Relaxed structures: InN

In InN, every In atom was replaced by Al, Ti or Y. Each began in the structure of InN, and the atoms and the lattice relaxed within its symmetry.

InN (Fm-3m), relaxed in RPBE (SIESTA):
{"group": "Fm-3m", "cell": {"a": 4.768}, "sites": [["In", "4a", 0, 0, 0], ["N", "4b", 0, 0, 0.5]]}

YN (Fm-3m), relaxed in RPBE (SIESTA):
{"group": "Fm-3m", "cell": {"a": 4.941}, "sites": [["N", "4b", 0, 0, 0.5], ["Y", "4a", 0, 0, 0]]}

YN (Fm-3m), held on the lattice of InN, relaxed in PBE (ABINIT):
{"group": "Fm-3m", "cell": {"a": 4.711}, "sites": [["N", "4b", 0, 0, 0.5], ["Y", "4a", 0, 0, 0]]}

YN (Fm-3m), held on the lattice of InN, relaxed in PBEsol (GPAW):
{"group": "Fm-3m", "cell": {"a": 4.641}, "sites": [["N", "4b", 0, 0, 0.5], ["Y", "4a", 0, 0, 0]]}

YN (Fm-3m), held on the lattice of InN, relaxed in r2SCAN (VASP):
{"group": "Fm-3m", "cell": {"a": 4.662}, "sites": [["N", "4b", 0, 0, 0.5], ["Y", "4a", 0, 0, 0]]}

YN (Fm-3m), held on the lattice of InN, relaxed in RPBE (SIESTA):
{"group": "Fm-3m", "cell": {"a": 4.768}, "sites": [["N", "4b", 0, 0, 0.5], ["Y", "4a", 0, 0, 0]]}
